Relaxed structures: TiTaSi4

Biaxial strain was applied to TiTaSi4 in the (001) plane. Positive strain is tensile. Indices refer to the conventional cell of the ordered crystal (Amm2). The atoms and the rest of the lattice relaxed, so that the only stress is the imposed one.

TiTaSi4 (Amm2), -0.75% biaxial strain in the (001) plane, relaxed in PBEsol (VASP):
{"group": "Amm2", "cell": {"a": 3.549, "b": 3.502, "c": 13.654}, "sites": [["Si", "2a", 0, 0, 0.2457], ["Si", "2a", 0, 0, 0.5648], ["Si", "2b", 0.5, 0, 0.4462], ["Si", "2b", 0.5, 0, 0.7465], ["Ta", "2a", 0, 0, 0.893], ["Ti", "2b", 0.5, 0, 0.1038]]}

TiTaSi4 (Amm2), +0.75% biaxial strain in the (001) plane, relaxed in PBEsol (VASP):
{"group": "Amm2", "cell": {"a": 3.603, "b": 3.555, "c": 13.458}, "sites": [["Si", "2a", 0, 0, 0.4349], ["Si", "2a", 0, 0, 0.7541], ["Si", "2b", 0.5, 0, 0.2533], ["Si", "2b", 0.5, 0, 0.5548], ["Ta", "2a", 0, 0, 0.1057], ["Ti", "2b", 0.5, 0, 0.8971]]}

TiTaSi4 (Amm2), +1.5% biaxial strain in the (001) plane, relaxed in PBEsol (VASP):
{"group": "Amm2", "cell": {"a": 3.629, "b": 3.581, "c": 13.363}, "sites": [["Si", "2a", 0, 0, 0.4349], ["Si", "2a", 0, 0, 0.7539], ["Si", "2b", 0.5, 0, 0.2533], ["Si", "2b", 0.5, 0, 0.5553], ["Ta", "2a", 0, 0, 0.105], ["Ti", "2b", 0.5, 0, 0.8976]]}

TiTaSi4 (Amm2), +1.5% biaxial strain in the (001) plane, other dimensions held, relaxed in PBEsol (VASP):
{"group": "Amm2", "cell": {"a": 3.629, "b": 3.581, "c": 13.559}, "sites": [["Si", "2a", 0, 0, 0.4357], ["Si", "2a", 0, 0, 0.7538], ["Si", "2b", 0.5, 0, 0.2531], ["Si", "2b", 0.5, 0, 0.5549], ["Ta", "2a", 0, 0, 0.106], ["Ti", "2b", 0.5, 0, 0.8967]]}
